Computed properties of Rh6Cu3SnSi2 (Immm)

This crystal was modelled from Rh2CuSi (Fm-3m) by replacing 33.3% of the Si by Sn in an ordered pattern.

How was it computed?
Structure relaxed by r2SCAN in a DFT program. Relaxed separately: the hybrid HSE06, PBEsol and the machine-learned potential PET-OMat-S.

Computing times, on virtual CPUs of a shared AMD EPYC server
Method | k-points | One run
r2SCAN | 8×8×8 | 2.8 min on 1 CPU
PBEsol | 8×8×8 | 2 min on 1 CPU
r2SCAN+SOC | 8×8×8 | 4.2 min on 4 CPUs
HSE06 | 8×8×8 | 2.6 min on 16 CPUs
PET-OMat-S | n/a | under 1 s on 1 CPU
PBEsol+DMFT (w2dynamics) | 8×8×8 | not given
One run is the wall time to compute the 12-atom cell from scratch, at fixed geometry with those k-points, plus any analysis of its bands, orbitals and charges, which differs between methods. DMFT's k-points and times are for primitive cells, which can have fewer atoms, and one run covers its bands and all the iterations of its loop.

HSE06 tends to make a metal's bands too wide and its moments too large, so a GGA is often nearer to measurement. The density of states is a broadened average over interpolated bands, and can be 20% or more from the value at the Fermi level itself.

What does the calculation predict?
Property | r2SCAN | HSE06 | PBEsol | PET-OMat-S
Formation energy (eV/atom) | −0.494 | −0.650 | −0.496 | −0.458
Volume per atom (Å³) | 13.15 | 13.08 | 13.02 | 13.51
Bulk modulus (GPa) | n/a | n/a | 233 | 202
Density of states within 0.4 eV of E_F (states/eV per atom) | 0.44 | 0.28 | 0.49 | n/a
Shear modulus (GPa) | n/a | n/a | 80 | 73
Debye temperature from elasticity (K) | n/a | n/a | 395 | 378

It has no band gap in r2SCAN, and the states at the Fermi level are mainly Rh d. It has none in HSE06 either. Dynamical mean-field theory (PBEsol+DMFT in w2dynamics; U = 4.5 eV and J = 0.67 eV on Rh d) describes the paramagnet at 600 K. Such results depend on U and J. The paramagnet is a Fermi liquid. It has a mass enhancement of 1.1 and no large unscreened d moment.

What is known of its stability?
At 0 K, r2SCAN finds no imaginary vibration at the zone centre. Its r2SCAN energy of mixing from Rh2CuSi and Rh2CuSn in the Fm-3m structure is +11 meV/atom.

Where are the atoms?
data_Rh6Cu3SnSi2
_symmetry_space_group_name_H-M 'Immm'
_symmetry_Int_Tables_number 71
_cell_length_a 4.193
_cell_length_b 6.003
_cell_length_c 12.543
_cell_angle_alpha 90
_cell_angle_beta 90
_cell_angle_gamma 90
loop_
_atom_site_label
_atom_site_fract_x
_atom_site_fract_y
_atom_site_fract_z
Sn1 0 0.5 0
Si1 0.5 0 0.1697
Cu1 0 0 0
Cu2 0 0 0.3403
Rh1 0.5 0.2291 0
Rh2 0 0.2398 0.1731